Relaxed structures: Ge5SiN8

In Ge5SiN8, every Ge atom was replaced by Ti or Hf. Each began in the structure of Ge5SiN8, and the atoms and the lattice relaxed within its symmetry.

Ti5SiN8 (F-43m), relaxed in r2SCAN (VASP):
{"group": "F-43m", "cell": {"a": 8.354}, "sites": [["N", "16e", 0.1257, 0.1257, 0.8743], ["N", "16e", 0.1329, 0.1329, 0.3671], ["Si", "4d", 0.25, 0.25, 0.75], ["Ti", "4b", 0, 0, 0.5], ["Ti", "16e", 0.1252, 0.1252, 0.1252]]}

Ti5SiN8 (F-43m), relaxed in PBE (VASP):
{"group": "F-43m", "cell": {"a": 8.386}, "sites": [["N", "16e", 0.1256, 0.1256, 0.8744], ["N", "16e", 0.1329, 0.1329, 0.3671], ["Si", "4d", 0.25, 0.25, 0.75], ["Ti", "4b", 0, 0, 0.5], ["Ti", "16e", 0.1252, 0.1252, 0.1252]]}

Hf5SiN8 (F-43m), relaxed in r2SCAN (VASP):
{"group": "F-43m", "cell": {"a": 8.825}, "sites": [["Hf", "4b", 0, 0, 0.5], ["Hf", "16e", 0.1255, 0.1255, 0.1255], ["N", "16e", 0.129, 0.129, 0.871], ["N", "16e", 0.1341, 0.1341, 0.3659], ["Si", "4d", 0.25, 0.25, 0.75]]}

Ti5SiN8 (F-43m), held on the lattice of Ge5SiN8, relaxed in r2SCAN (VASP):
{"group": "F-43m", "cell": {"a": 8.143}, "sites": [["N", "16e", 0.126, 0.126, 0.874], ["N", "16e", 0.1327, 0.1327, 0.3673], ["Si", "4d", 0.25, 0.25, 0.75], ["Ti", "4b", 0, 0, 0.5], ["Ti", "16e", 0.1248, 0.1248, 0.1248]]}

Ti5SiN8 (F-43m), held on the lattice of Ge5SiN8, relaxed in PBE (VASP):
{"group": "F-43m", "cell": {"a": 8.225}, "sites": [["N", "16e", 0.1258, 0.1258, 0.8742], ["N", "16e", 0.1327, 0.1327, 0.3673], ["Si", "4d", 0.25, 0.25, 0.75], ["Ti", "4b", 0, 0, 0.5], ["Ti", "16e", 0.1249, 0.1249, 0.1249]]}
